Relaxed structures: CaPbO3

Films of CaPbO3 with (001) faces were cut to different thicknesses. Each has the bulk's composition, and bare surfaces. The in-plane lattice was held at the bulk's, and all atoms relaxed.

The (001) surface of CaPbO3 (Pnma), 5.7 Å film, relaxed in HSE06:
20
Lattice="5.8788 0 0 0 8.1498 0 0 0 17.9823" pbc="T T F"
O 1.818 0.283 6.712
O 1.818 3.792 6.712
Ca 2.681 6.112 7.019
O 0.39 6.112 7.189
Ca 3.068 2.037 7.459
Pb 0.171 4.106 7.839
Pb 0.171 8.119 7.839
O 5.405 2.037 8.228
O 3.996 4.44 8.18
O 3.996 7.785 8.18
O 2.466 2.037 9.754
O 1.057 4.44 9.802
O 1.057 7.785 9.802
Pb 3.11 4.106 10.143
Pb 3.11 8.119 10.143
Ca 0.129 2.037 10.523
O 3.329 6.112 10.793
Ca 5.62 6.112 10.963
O 4.758 0.283 11.271
O 4.758 3.792 11.271

The (001) surface of CaPbO3 (Pnma), 5.7 Å film, relaxed in PBEsol:
20
Lattice="5.9025 0 0 0 8.1667 0 0 0 17.9823" pbc="T T F"
O 1.846 0.281 6.728
O 1.846 3.803 6.728
Ca 2.689 6.125 6.999
O 0.428 6.125 7.177
Ca 3.092 2.042 7.459
Pb 0.177 4.114 7.865
Pb 0.177 8.136 7.865
O 3.983 4.44 8.118
O 3.983 7.81 8.118
O 5.389 2.042 8.27
O 2.437 2.042 9.712
O 1.032 4.44 9.865
O 1.032 7.81 9.865
Pb 3.128 4.114 10.117
Pb 3.128 8.136 10.117
Ca 0.141 2.042 10.523
O 3.379 6.125 10.805
Ca 5.64 6.125 10.983
O 4.798 0.281 11.255
O 4.798 3.803 11.255

The (001) surface of CaPbO3 (Pnma), 5.7 Å film, relaxed in r2SCAN:
20
Lattice="5.9098 0 0 0 8.1717 0 0 0 17.9823" pbc="T T F"
O 1.845 0.283 6.722
O 1.845 3.803 6.722
Ca 2.696 6.129 7.012
O 0.398 6.129 7.15
Ca 3.096 2.043 7.463
Pb 0.169 4.119 7.836
Pb 0.169 8.138 7.836
O 5.413 2.043 8.241
O 4.004 4.46 8.165
O 4.004 7.798 8.165
O 2.458 2.043 9.742
O 1.049 4.46 9.818
O 1.049 7.798 9.818
Pb 3.124 4.119 10.146
Pb 3.124 8.138 10.146
Ca 0.141 2.043 10.519
O 3.353 6.129 10.832
Ca 5.651 6.129 10.971
O 4.8 0.283 11.26
O 4.8 3.803 11.26

The (001) surface of CaPbO3 (Pnma), 5.7 Å film, relaxed in r2SCAN+rVV10:
20
Lattice="5.8976 0 0 0 8.1349 0 0 0 17.9823" pbc="T T F"
O 1.846 0.282 6.726
O 1.846 3.785 6.726
Ca 2.692 6.101 7.006
O 0.387 6.101 7.13
Ca 3.095 2.034 7.465
Pb 0.169 4.103 7.838
Pb 0.169 8.1 7.838
O 5.398 2.034 8.246
O 3.995 4.447 8.17
O 3.995 7.755 8.17
O 2.449 2.034 9.737
O 1.046 4.447 9.812
O 1.046 7.755 9.812
Pb 3.118 4.103 10.144
Pb 3.118 8.1 10.144
Ca 0.146 2.034 10.518
O 3.336 6.101 10.852
Ca 5.641 6.101 10.976
O 4.794 0.282 11.257
O 4.794 3.785 11.257

The (001) surface of CaPbO3 (Pnma), 8.5 Å film, relaxed in HSE06:
30
Lattice="5.8788 0 0 0 8.1498 0 0 0 20.8114" pbc="T T F"
O 1.979 0.089 6.723
O 1.979 3.986 6.723
O 5.473 6.112 6.754
Ca 3.154 6.112 7.202
Ca 3.079 2.037 7.489
Pb 0.166 4.192 7.604
Pb 0.166 8.033 7.604
O 5.473 2.037 7.819
O 4.151 4.476 8.58
O 4.151 7.748 8.58
O 1.079 4.543 9.513
O 1.079 7.682 9.513
O 2.533 2.037 9.713
Ca 0.246 2.037 10.262
Pb 2.939 0 10.406
Pb 2.939 4.075 10.406
Ca 5.633 6.112 10.549
O 3.346 6.112 11.098
O 4.799 0.468 11.298
O 4.799 3.607 11.298
O 1.728 0.402 12.231
O 1.728 3.673 12.231
O 0.405 6.112 12.992
Pb 5.713 0.117 13.207
Pb 5.713 3.958 13.207
Ca 2.8 6.112 13.323
Ca 2.725 2.037 13.61
O 0.405 2.037 14.057
O 3.9 4.164 14.088
O 3.9 8.061 14.088

The (001) surface of CaPbO3 (Pnma), 8.5 Å film, relaxed in PBEsol:
30
Lattice="5.9025 0 0 0 8.1667 0 0 0 20.8114" pbc="T T F"
O 5.505 6.125 6.705
O 2.059 0.087 6.751
O 2.059 3.997 6.751
Ca 3.2 6.125 7.197
Ca 3.117 2.042 7.484
Pb 0.2 4.201 7.599
Pb 0.2 8.05 7.599
O 5.476 2.042 7.845
O 4.191 4.545 8.601
O 4.191 7.705 8.601
O 1.06 4.56 9.534
O 1.06 7.69 9.534
O 2.533 2.042 9.666
Ca 0.291 2.042 10.299
Pb 2.951 0 10.406
Pb 2.951 4.083 10.406
Ca 5.611 6.125 10.512
O 3.369 6.125 11.145
O 4.842 0.477 11.277
O 4.842 3.606 11.277
O 1.712 0.462 12.21
O 1.712 3.621 12.21
O 0.426 6.125 12.967
Pb 5.703 0.117 13.212
Pb 5.703 3.966 13.212
Ca 2.785 6.125 13.327
Ca 2.702 2.042 13.614
O 0.397 2.042 14.107
O 3.844 4.17 14.06
O 3.844 8.08 14.06

The (001) surface of CaPbO3 (Pnma), 8.5 Å film, relaxed in r2SCAN:
30
Lattice="5.9098 0 0 0 8.1717 0 0 0 20.8114" pbc="T T F"
O 2.037 0.089 6.736
O 2.037 3.997 6.736
O 5.516 6.129 6.717
Ca 3.188 6.129 7.196
Ca 3.12 2.043 7.479
Pb 0.189 4.201 7.594
Pb 0.189 8.056 7.594
O 5.5 2.043 7.839
O 4.194 4.529 8.598
O 4.194 7.728 8.598
O 1.077 4.561 9.518
O 1.077 7.696 9.518
O 2.548 2.043 9.683
Ca 0.283 2.043 10.296
Pb 2.955 0 10.406
Pb 2.955 4.086 10.406
Ca 5.627 6.129 10.515
O 3.361 6.129 11.128
O 4.833 0.475 11.294
O 4.833 3.61 11.294
O 1.716 0.443 12.213
O 1.716 3.642 12.213
O 0.41 6.129 12.973
Pb 5.721 0.116 13.217
Pb 5.721 3.97 13.217
Ca 2.789 6.129 13.332
Ca 2.722 2.043 13.615
O 0.394 2.043 14.095
O 3.873 4.175 14.075
O 3.873 8.083 14.075

The (001) surface of CaPbO3 (Pnma), 8.5 Å film, relaxed in r2SCAN+rVV10:
30
Lattice="5.8976 0 0 0 8.1349 0 0 0 20.8114" pbc="T T F"
O 2.04 0.087 6.747
O 2.04 3.98 6.747
O 5.504 6.101 6.717
Ca 3.177 6.101 7.206
Ca 3.121 2.034 7.483
Pb 0.191 4.184 7.601
Pb 0.191 8.019 7.601
O 5.491 2.034 7.85
O 4.191 4.516 8.611
O 4.191 7.686 8.611
O 1.075 4.545 9.52
O 1.075 7.658 9.52
O 2.546 2.034 9.678
Ca 0.29 2.034 10.301
Pb 2.949 0 10.406
Pb 2.949 4.067 10.406
Ca 5.608 6.101 10.51
O 3.352 6.101 11.134
O 4.823 0.477 11.292
O 4.823 3.59 11.292
O 1.707 0.449 12.2
O 1.707 3.619 12.2
O 0.406 6.101 12.961
Pb 5.706 0.116 13.21
Pb 5.706 3.951 13.21
Ca 2.777 6.101 13.329
Ca 2.72 2.034 13.606
O 0.393 2.034 14.095
O 3.857 4.155 14.065
O 3.857 8.047 14.065

The (001) surface of CaPbO3 (Pnma), 11.3 Å film, relaxed in HSE06:
40
Lattice="5.8788 0 0 0 8.1498 0 0 0 23.6405" pbc="T T F"
O 2.017 0.068 6.736
O 2.017 4.007 6.736
O 5.505 6.112 6.772
Ca 3.186 6.112 7.18
Ca 3.074 2.037 7.427
O 5.421 2.037 7.638
Pb 0.182 4.16 7.597
Pb 0.182 8.065 7.597
O 4.19 4.529 8.63
O 4.19 7.696 8.63
O 1.014 4.469 9.532
O 1.014 7.755 9.532
O 2.551 2.037 9.644
Pb 2.928 0.006 10.362
Pb 2.928 4.069 10.362
Ca 5.513 6.112 10.383
Ca 0.325 2.037 10.546
O 3.253 6.112 11.039
O 4.648 0.569 11.506
O 4.648 3.506 11.506
O 1.709 0.569 12.135
O 1.709 3.506 12.135
O 0.314 6.112 12.602
Ca 3.264 2.037 13.095
Pb 5.868 0.006 13.279
Pb 5.868 4.069 13.279
Ca 2.574 6.112 13.258
O 5.49 2.037 13.996
O 3.953 4.469 14.108
O 3.953 7.755 14.108
O 1.251 4.529 15.01
O 1.251 7.696 15.01
O 2.481 2.037 16.003
Pb 3.122 4.16 16.043
Pb 3.122 8.065 16.043
Ca 0.135 2.037 16.213
Ca 0.246 6.112 16.461
O 4.957 0.068 16.905
O 4.957 4.007 16.905
O 2.566 6.112 16.869

The (001) surface of CaPbO3 (Pnma), 11.3 Å film, relaxed in PBEsol:
40
Lattice="5.9025 0 0 0 8.1667 0 0 0 23.6405" pbc="T T F"
O 5.523 6.125 6.729
O 2.081 0.061 6.768
O 2.081 4.022 6.768
Ca 3.222 6.125 7.178
Ca 3.097 2.042 7.43
Pb 0.203 4.171 7.597
Pb 0.203 8.079 7.597
O 5.421 2.042 7.687
O 4.213 4.587 8.644
O 4.213 7.663 8.644
O 2.53 2.042 9.602
O 0.97 4.467 9.571
O 0.97 7.783 9.571
Pb 2.93 0.008 10.367
Pb 2.93 4.076 10.367
Ca 5.5 6.125 10.364
Ca 0.331 2.042 10.536
O 3.279 6.125 11.081
O 4.664 0.612 11.51
O 4.664 3.472 11.51
O 1.713 0.612 12.131
O 1.713 3.472 12.131
O 0.328 6.125 12.56
Ca 3.282 2.042 13.105
Pb 5.881 0.008 13.274
Pb 5.881 4.076 13.274
Ca 2.549 6.125 13.276
O 5.481 2.042 14.039
O 3.922 4.467 14.07
O 3.922 7.783 14.07
O 1.261 4.587 14.996
O 1.261 7.663 14.996
O 2.469 2.042 15.953
Pb 3.154 4.171 16.043
Pb 3.154 8.079 16.043
Ca 0.146 2.042 16.211
Ca 0.271 6.125 16.462
O 5.032 0.061 16.872
O 5.032 4.022 16.872
O 2.572 6.125 16.912

The (001) surface of CaPbO3 (Pnma), 11.3 Å film, relaxed in r2SCAN:
40
Lattice="5.9098 0 0 0 8.1717 0 0 0 23.6405" pbc="T T F"
O 2.059 0.068 6.748
O 2.059 4.018 6.748
O 5.534 6.129 6.739
Ca 3.209 6.129 7.176
Ca 3.107 2.043 7.434
Pb 0.195 4.175 7.592
Pb 0.195 8.083 7.592
O 5.454 2.043 7.718
O 4.214 4.566 8.636
O 4.214 7.692 8.636
O 0.998 4.484 9.547
O 0.998 7.774 9.547
O 2.548 2.043 9.623
Pb 2.934 0.007 10.369
Pb 2.934 4.079 10.369
Ca 5.513 6.129 10.367
Ca 0.315 2.043 10.509
O 3.271 6.129 11.065
O 4.674 0.588 11.502
O 4.674 3.498 11.502
O 1.719 0.588 12.139
O 1.719 3.498 12.139
O 0.316 6.129 12.575
Ca 3.27 2.043 13.131
Pb 5.889 0.007 13.271
Pb 5.889 4.079 13.271
Ca 2.558 6.129 13.273
O 5.502 2.043 14.017
O 3.953 4.484 14.093
O 3.953 7.774 14.093
O 1.259 4.566 15.005
O 1.259 7.692 15.005
O 2.499 2.043 15.923
Pb 3.149 4.175 16.048
Pb 3.149 8.083 16.048
Ca 0.152 2.043 16.207
Ca 0.254 6.129 16.464
O 5.014 0.068 16.892
O 5.014 4.018 16.892
O 2.579 6.129 16.902

The (001) surface of CaPbO3 (Pnma), 11.3 Å film, relaxed in r2SCAN+rVV10:
40
Lattice="5.8976 0 0 0 8.1349 0 0 0 23.6405" pbc="T T F"
O 5.522 6.101 6.747
O 2.059 0.068 6.763
O 2.059 3.999 6.763
Ca 3.198 6.101 7.19
Ca 3.109 2.034 7.449
Pb 0.196 4.159 7.608
Pb 0.196 8.044 7.608
O 5.45 2.034 7.757
O 4.203 4.544 8.646
O 4.203 7.659 8.646
O 2.538 2.034 9.626
O 0.994 4.467 9.56
O 0.994 7.735 9.56
Pb 2.927 0.008 10.377
Pb 2.927 4.059 10.377
Ca 5.493 6.101 10.373
Ca 0.307 2.034 10.495
O 3.262 6.101 11.073
O 4.668 0.585 11.498
O 4.668 3.483 11.498
O 1.72 0.585 12.143
O 1.72 3.483 12.143
O 0.313 6.101 12.567
Ca 3.256 2.034 13.146
Pb 5.876 0.008 13.263
Pb 5.876 4.059 13.263
Ca 2.545 6.101 13.267
O 5.487 2.034 14.014
O 3.943 4.467 14.081
O 3.943 7.735 14.081
O 1.254 4.544 14.995
O 1.254 7.659 14.995
O 2.502 2.034 15.883
Pb 3.145 4.159 16.032
Pb 3.145 8.044 16.032
Ca 0.16 2.034 16.192
Ca 0.249 6.101 16.451
O 5.008 0.068 16.877
O 5.008 3.999 16.877
O 2.574 6.101 16.894
